Relaxed structures: ZnAlSbTe

Films of ZnAlSbTe with (11-20) faces were cut to different thicknesses. Each has the bulk's composition, and bare surfaces. Indices refer to the conventional cell of the ordered crystal (R3m). The in-plane lattice was held at the bulk's, and all atoms relaxed.

ZnAlSbTe (R3m), relaxed in HSE06 (VASP):
{"group": "R3m", "cell": {"a": 4.353, "c": 21.326}, "sites": [["Al", "3a", 0, 0, 0.503], ["Sb", "3a", 0, 0, 0.8767], ["Te", "3a", 0, 0, 0.3781], ["Zn", "3a", 0, 0, 0]]}

The (11-20) surface of ZnAlSbTe (R3m), 4.3 Å film, relaxed in HSE06 (VASP):
8
Lattice="7.5399 0.0053 0 -2.5182 7.1068 0 0 0 15.1657" pbc="T T F"
Sb 3.963 2.545 6.17
Te -0.978 6.106 6.325
Zn 6.071 3.661 7.237
Al 3.657 0.191 7.314
Zn 7.33 0.107 7.929
Al 2.398 3.745 7.852
Te 0.281 2.553 8.84
Sb 2.704 6.099 8.995

The (11-20) surface of ZnAlSbTe (R3m), 4.3 Å film, relaxed in PBEsol (GPAW):
8
Lattice="7.4732 0.0013 0 -2.4996 7.0544 0 0 0 15.1657" pbc="T T F"
Sb 3.945 2.527 6.148
Te -0.987 6.047 6.342
Zn 6.009 3.629 7.246
Al 3.626 0.2 7.338
Al 2.376 3.727 7.828
Zn 7.259 0.102 7.92
Te 0.263 2.52 8.824
Sb 2.695 6.054 9.018

The (11-20) surface of ZnAlSbTe (R3m), 4.3 Å film, relaxed in r2SCAN (VASP):
8
Lattice="7.5274 0.0028 0 -2.5164 7.1017 0 0 0 15.1657" pbc="T T F"
Sb 3.97 2.541 6.169
Te -0.989 6.099 6.337
Zn 6.053 3.662 7.242
Al 3.654 0.187 7.316
Al 2.396 3.738 7.849
Zn 7.311 0.111 7.924
Te 0.269 2.548 8.829
Sb 2.712 6.092 8.997

The (11-20) surface of ZnAlSbTe (R3m), 6.5 Å film, relaxed in HSE06 (VASP):
12
Lattice="7.5399 0.0053 0 -2.5182 7.1068 0 0 0 17.3314" pbc="T T F"
Sb 3.702 2.726 6.217
Te -1.104 6.209 6.358
Zn 6.032 3.646 6.936
Al 3.679 0.228 6.979
Te 0.198 2.575 8.666
Al 2.774 3.352 8.666
Sb 2.768 6.069 8.666
Zn -2.277 6.999 8.666
Al 3.679 0.228 10.352
Zn 6.032 3.646 10.395
Te -1.104 6.209 10.973
Sb 3.702 2.726 11.115

The (11-20) surface of ZnAlSbTe (R3m), 6.5 Å film, relaxed in PBEsol (GPAW):
12
Lattice="7.4732 0.0013 0 -2.4996 7.0544 0 0 0 17.3314" pbc="T T F"
Sb 3.668 2.72 6.208
Te -1.116 6.153 6.38
Al 3.653 0.235 7.009
Zn 5.954 3.625 6.993
Te 0.184 2.538 8.666
Al 2.766 3.303 8.666
Sb 2.775 6.013 8.666
Zn -2.234 6.94 8.666
Al 3.653 0.235 10.322
Zn 5.954 3.625 10.338
Te -1.116 6.153 10.952
Sb 3.668 2.72 11.123

The (11-20) surface of ZnAlSbTe (R3m), 6.5 Å film, relaxed in r2SCAN (VASP):
12
Lattice="7.5274 0.0028 0 -2.5164 7.1017 0 0 0 17.3314" pbc="T T F"
Sb 3.708 2.733 6.21
Te -1.115 6.196 6.364
Zn 6.024 3.64 6.948
Al 3.67 0.231 6.972
Te 0.193 2.563 8.666
Al 2.772 3.35 8.666
Sb 2.762 6.07 8.666
Zn -2.28 6.983 8.666
Al 3.67 0.231 10.359
Zn 6.024 3.64 10.383
Te -1.115 6.196 10.968
Sb 3.708 2.733 11.122

The (11-20) surface of ZnAlSbTe (R3m), 8.7 Å film, relaxed in HSE06 (VASP):
16
Lattice="7.5399 0.0053 0 -2.5182 7.1068 0 0 0 19.4971" pbc="T T F"
Sb 3.729 2.715 6.153
Te -1.135 6.221 6.328
Zn 5.998 3.681 7.015
Al 3.598 0.27 7.08
Al 2.713 3.452 8.498
Zn -2.387 7.033 8.542
Te 0.175 2.61 8.718
Sb 2.676 6.127 8.75
Sb 3.935 2.574 10.747
Te -1.084 6.163 10.779
Zn -1.128 3.48 10.955
Al 1.454 7.005 10.999
Al 2.339 3.823 12.417
Zn 7.257 0.127 12.482
Te 0.125 2.667 13.169
Sb 2.47 6.269 13.345

The (11-20) surface of ZnAlSbTe (R3m), 8.7 Å film, relaxed in PBEsol (GPAW):
16
Lattice="7.4732 0.0013 0 -2.4996 7.0544 0 0 0 19.4971" pbc="T T F"
Sb 3.706 2.702 6.133
Te -1.155 6.165 6.378
Al 3.562 0.286 7.129
Zn 5.921 3.653 7.07
Al 2.701 3.416 8.482
Zn -2.355 6.979 8.576
Te 0.163 2.578 8.723
Sb 2.671 6.079 8.773
Sb 3.921 2.552 10.724
Te -1.087 6.105 10.774
Zn -1.105 3.452 10.921
Al 1.452 6.943 11.015
Zn 7.171 0.125 12.427
Al 2.312 3.813 12.368
Te 0.095 2.638 13.119
Sb 2.456 6.23 13.364

The (11-20) surface of ZnAlSbTe (R3m), 8.7 Å film, relaxed in r2SCAN (VASP):
16
Lattice="7.5274 0.0028 0 -2.5164 7.1017 0 0 0 19.4971" pbc="T T F"
Sb 3.731 2.718 6.144
Te -1.148 6.212 6.348
Zn 5.974 3.68 7.026
Al 3.597 0.269 7.069
Al 2.709 3.448 8.496
Zn -2.379 7.022 8.565
Te 0.167 2.601 8.707
Sb 2.679 6.127 8.746
Sb 3.937 2.576 10.751
Te -1.091 6.152 10.79
Zn -1.12 3.471 10.932
Al 1.451 6.999 11.001
Al 2.339 3.819 12.428
Zn 7.233 0.129 12.471
Te 0.111 2.661 13.149
Sb 2.473 6.269 13.353
